Computed properties of CaCdZnS3 (Cm)

This crystal was built from MgCdZnSe3 (Cm; itself made from ZnSe by substitution) by replacing Se by S, then replacing Mg by Ca.

The geometry is from r2SCAN (our DFT code, 500 eV cutoff) under symmetry constraints. Single-point runs followed with the hybrid HSE06 (Quantum ESPRESSO). Values from PBEsol (our DFT code) follow a separate relaxation.

Computing times, on virtual CPUs of a shared AMD EPYC server
Method | k-points | One run
r2SCAN (our DFT code) | 6×5×6 | 54 s on 1 CPU
PBEsol (our DFT code) | 6×5×6 | 37 s on 1 CPU
r2SCAN+D3(BJ)-ATM (our DFT code) | 6×5×6 | 34 s on 1 CPU
MS0 (VASP) | 6×5×6 | not given
HSE06 (Quantum ESPRESSO) | 4×3×4 | not given
DD-r2SCANH (our DFT code) | 4×3×4 | 94 s on 1 CPU
One run is the wall time to compute the 6-atom cell from scratch, at fixed geometry with those k-points, plus any analysis of its bands, orbitals and charges, which differs between methods. One run of DD-r2SCANH (our DFT code) leaves out the run for its permittivity.

The formation energy's elemental references include the S8 molecule.

The crystal is monoclinic (Cm). Its primitive cell in JSON:
{"lattice_angstrom": [[0.0, 4.0888, 0.0], [2.5101, 0.0, -5.3112], [-6.8933, -2.0444, 0.0044]], "species": ["Ca", "Zn", "S", "S", "S", "Cd"], "fractional": [[0.67, 0.668, 0.34], [0.3357, 0.3329, 0.6714], [0.4839, 0.2386, 0.9678], [0.8416, 0.5518, 0.6833], [0.1745, 0.9671, 0.349], [0.9942, 0.9915, 0.9884]]}

Band gap (eV): r2SCAN gives 2.56, HSE06 gives 3.00, PBEsol gives 2.05
Formation energy (eV/atom): r2SCAN gives −1.291, PBEsol gives −1.092
Volume per atom (Å³): r2SCAN gives 24.94, PBEsol gives 24.33
Mean static permittivity: r2SCAN gives 8.1, PBEsol gives 8.5
Bulk modulus (GPa): PBEsol gives 57
Harmonic-mean electron mass (m_e): r2SCAN gives 0.256, PBEsol gives 0.233

In r2SCAN the gap is direct; the valence edge is mainly S p. The hybrid DD-r2SCANH in our DFT code disagrees on the band gap, giving 3.85 eV.

At 0 K, r2SCAN finds no imaginary vibration at the zone centre.